Relaxed structures: In2GaSb2As

In In2GaSb2As, every Ga atom was replaced by B or Al. Each began in the structure of In2GaSb2As, and the atoms and the lattice relaxed within its symmetry.

In2AlSb2As (Imm2), held on the lattice of In2GaSb2As, relaxed in PBEsol:
{"group": "Imm2", "cell": {"a": 4.402, "b": 13.267, "c": 6.225}, "sites": [["Al", "2a", 0, 0, 0.0219], ["As", "2b", 0, 0.5, 0.7249], ["In", "4d", 0, 0.3436, 0.9881], ["Sb", "4d", 0, 0.1593, 0.7635]]}
